Relaxed structures: HgS

In HgS, one Hg atom in 12 was replaced by Si or Cr. All runs used one cell of 24 atoms, in which the atoms and the lattice relaxed.

HgS (P3221), relaxed in r2SCAN+rVV10 (our DFT code):
{"group": "P3_221", "cell": {"a": 4.161, "c": 9.541}, "sites": [["Hg", "3a", 0, 0.2761, "1/3"], ["S", "3b", 0, 0.5081, "5/6"]]}

Si substituting for Hg in HgS (P3221), 1 in 12, relaxed in r2SCAN+rVV10 (our DFT code):
24
Lattice="8.4989 0 0 -4.2495 6.7518 -0.3046 0 -0.4058 9.6172" pbc="T T T"
S 0.022 3.354 1.396
S 4.271 3.263 1.505
S 2.179 -0.068 1.603
S 6.406 -0.068 1.603
Hg 1.625 4.115 3.018
Hg 5.645 4.366 3.127
Hg -0.567 0.843 3.182
Hg 3.712 0.871 3.175
S 1.055 1.664 4.699
S 3.155 4.964 4.662
S 5.295 1.565 4.82
S -1.457 5.188 4.919
Hg -0.661 3.107 6.215
Hg 3.589 3.104 6.303
Si 1.172 -0.271 6.411
Hg 5.588 -0.271 6.411
S 2.793 1.022 7.599
S 1.046 4.646 7.698
S 5.304 4.547 7.819
S 7.404 1.247 7.856
Hg -0.538 5.339 9.343
Hg 3.683 5.368 9.337
Hg 1.396 1.844 9.391
Hg 5.874 2.096 9.501

Si substituting for Hg in HgS (P3221), 1 in 12, relaxed in rVV10 (our DFT code):
24
Lattice="8.649 0 0 -4.3245 6.926 -0.2937 0 -0.3945 9.7573" pbc="T T T"
Hg 5.971 2.542 -0.106
S 0.024 3.45 1.417
S 4.349 3.344 1.542
S 2.209 -0.066 1.626
S 6.518 -0.066 1.626
Hg 1.647 4.253 3.065
Hg -0.578 0.896 3.218
Hg 3.77 0.901 3.223
Hg 5.762 4.479 3.176
S 3.21 5.102 4.739
S 1.067 1.731 4.766
S 5.392 1.615 4.89
S -1.454 5.332 4.988
Hg -0.695 3.204 6.319
Hg 3.629 3.196 6.397
Si 1.213 -0.263 6.505
Hg 5.663 -0.263 6.505
S 2.871 1.068 7.728
S 1.067 4.785 7.826
S 5.391 4.669 7.95
S 7.535 1.298 7.977
Hg 1.437 1.921 9.54
Hg -0.554 5.499 9.493
Hg 3.746 5.504 9.498

Si substituting for Hg in HgS (P3221), 1 in 12, relaxed in LDA (CP2K):
24
Lattice="8.1762 0 0 -4.0881 6.6142 -0.1857 0 -0.2374 9.4124" pbc="T T T"
Hg -0.578 5.499 -0.144
S -0.121 3.282 1.501
S 3.967 3.253 1.451
S 1.985 -0.04 1.569
S 6.047 -0.04 1.569
Hg 1.557 4.186 3.02
Hg -0.617 0.961 3.15
Hg 3.51 1.036 3.095
Hg -2.773 4.424 3.05
S 1.095 1.705 4.656
S 5.177 1.707 4.694
S 3.142 5.055 4.662
S -1.322 5.241 4.867
Hg -0.611 3.171 6.142
Hg 3.477 3.126 6.223
Si 1.195 -0.158 6.275
Hg 5.403 -0.158 6.275
S 2.767 1.056 7.497
S 7.23 1.242 7.702
S 1.089 4.591 7.67
S 5.183 4.593 7.708
Hg 3.471 5.336 9.214
Hg 1.315 1.874 9.314
Hg 5.645 2.112 9.345

Cr substituting for Hg in HgS (P3221), 1 in 12, spin-polarized, relaxed in r2SCAN+rVV10 (our DFT code):
24
Lattice="8.3488 0 0 -4.1744 6.948 -0.1743 0 -0.2274 9.5459" pbc="T T T"
Hg 1.426 2.459 -0.042
S 4.179 3.366 1.433
S 2.097 -0.038 1.591
S 6.314 -0.038 1.591
S 0.004 3.506 1.575
Hg 5.6 4.413 3.05
Hg 1.568 4.413 3.127
Hg -0.534 0.895 3.196
Hg 3.585 0.92 3.19
S 3.161 5.147 4.744
S 1.05 1.629 4.799
S 5.196 1.657 4.786
S -1.347 5.267 4.802
Hg -0.834 3.344 6.225
Hg 3.34 3.301 6.329
Cr 1.396 -0.152 6.364
Hg 5.388 -0.152 6.364
S 2.827 1.378 7.752
S 7.335 1.498 7.81
S -3.125 5.015 7.754
S 1.022 4.987 7.768
Hg 5.743 2.232 9.427
Hg -0.589 5.725 9.364
Hg 3.64 5.749 9.358

Cr substituting for Hg in HgS (P3221), 1 in 12, spin-polarized, relaxed in rVV10 (our DFT code):
24
Lattice="8.4876 0 0 -4.2438 7.0928 -0.1452 0 -0.1887 9.6852" pbc="T T T"
Hg 1.428 2.481 -0.024
S 4.209 3.465 1.46
S 2.14 -0.031 1.614
S 6.421 -0.031 1.614
S -0.035 3.565 1.623
Hg 5.672 4.548 3.107
Hg 3.666 0.974 3.223
Hg 1.566 4.509 3.178
Hg -0.538 0.907 3.268
S 3.192 5.277 4.806
S 1.08 1.644 4.913
S 5.304 1.732 4.854
S -1.387 5.429 4.915
Hg -0.855 3.447 6.351
Hg 3.389 3.394 6.418
Cr 1.532 -0.126 6.457
Hg 5.5 -0.126 6.457
S 2.857 1.412 7.854
S 1.06 5.109 7.914
S -3.164 5.198 7.856
S 7.436 1.564 7.962
Hg -0.577 5.867 9.546
Hg 3.705 5.934 9.501
Hg 5.81 2.332 9.591
